Relaxed structures: Hf2NbN3

A uniaxial stress strained Hf2NbN3 along [0001]. Positive strain is tensile. Indices refer to the conventional cell of the ordered crystal (P-3m1). On the cubic axes of the simpler crystal in which Hf and Nb aren't told apart, [0001] is of the type <111>. The atoms and the rest of the lattice relaxed, so that the only stress is the imposed one.

Hf2NbN3 (P-3m1), +1.5% uniaxial strain along [0001], relaxed in PBEsol (VASP):
{"group": "P-3m1", "cell": {"a": 3.14, "c": 7.807}, "sites": [["Hf", "2d", "1/3", "2/3", 0.828], ["N", "1a", 0, 0, 0], ["N", "2d", "1/3", "2/3", 0.3323], ["Nb", "1b", 0, 0, 0.5]]}

Hf2NbN3 (P-3m1), +3% uniaxial strain along [0001], relaxed in PBEsol (VASP):
{"group": "P-3m1", "cell": {"a": 3.125, "c": 7.922}, "sites": [["Hf", "2d", "1/3", "2/3", 0.8286], ["N", "1a", 0, 0, 0], ["N", "2d", "1/3", "2/3", 0.332], ["Nb", "1b", 0, 0, 0.5]]}

Hf2NbN3 (P-3m1), +4.5% uniaxial strain along [0001], relaxed in PBEsol (VASP):
{"group": "P-3m1", "cell": {"a": 3.111, "c": 8.037}, "sites": [["Hf", "2d", "1/3", "2/3", 0.8294], ["N", "1a", 0, 0, 0], ["N", "2d", "1/3", "2/3", 0.3316], ["Nb", "1b", 0, 0, 0.5]]}

Hf2NbN3 (P-3m1), +4.5% uniaxial strain along [0001], other dimensions held, relaxed in PBEsol (VASP):
{"group": "P-3m1", "cell": {"a": 3.155, "c": 8.037}, "sites": [["Hf", "2d", "1/3", "2/3", 0.8285], ["N", "1a", 0, 0, 0], ["N", "2d", "1/3", "2/3", 0.3311], ["Nb", "1b", 0, 0, 0.5]]}
